Relaxed structures: NbSnS4

In NbSnS4, every Nb atom was replaced by V or Ta. Each began in the structure of NbSnS4, and the atoms and the lattice relaxed within its symmetry.

NbSnS4 (Cmmm), unstable to distortion according to a learned potential, relaxed in PW91 (SIESTA):
{"group": "Cmmm", "cell": {"a": 8.472, "b": 8.658, "c": 3.77}, "sites": [["Nb", "2c", 0, 0.5, 0.5], ["S", "4h", 0.2102, 0, 0.5], ["S", "4i", 0, 0.3125, 0], ["Sn", "2a", 0, 0, 0]]}

VSnS4 (Cmmm), spin-polarized, unstable to distortion according to a learned potential, relaxed in PW91 (SIESTA):
{"group": "Cmmm", "cell": {"a": 8.223, "b": 8.226, "c": 3.812}, "sites": [["S", "4g", 0.1776, 0.5, 0], ["S", "4j", 0, 0.2098, 0.5], ["Sn", "2a", 0, 0, 0], ["V", "2c", 0, 0.5, 0.5]]}

TaSnS4 (Cmmm), unstable to distortion according to a learned potential, relaxed in PW91 (SIESTA):
{"group": "Cmmm", "cell": {"a": 8.464, "b": 8.677, "c": 3.771}, "sites": [["S", "4h", 0.2124, 0, 0.5], ["S", "4i", 0, 0.3147, 0], ["Sn", "2a", 0, 0, 0], ["Ta", "2c", 0, 0.5, 0.5]]}

VSnS4 (Cmmm), held on the lattice of NbSnS4, spin-polarized, relaxed in PBEsol (VASP):
{"group": "Cmmm", "cell": {"a": 8.324, "b": 8.465, "c": 3.689}, "sites": [["S", "4h", 0.2082, 0, 0.5], ["S", "4i", 0, 0.3243, 0], ["Sn", "2a", 0, 0, 0], ["V", "2c", 0, 0.5, 0.5]]}

VSnS4 (Cmmm), held on the lattice of NbSnS4, spin-polarized, relaxed in PW91 (SIESTA):
{"group": "Cmmm", "cell": {"a": 8.472, "b": 8.658, "c": 3.77}, "sites": [["S", "4h", 0.2082, 0, 0.5], ["S", "4i", 0, 0.3255, 0], ["Sn", "2a", 0, 0, 0], ["V", "2c", 0, 0.5, 0.5]]}
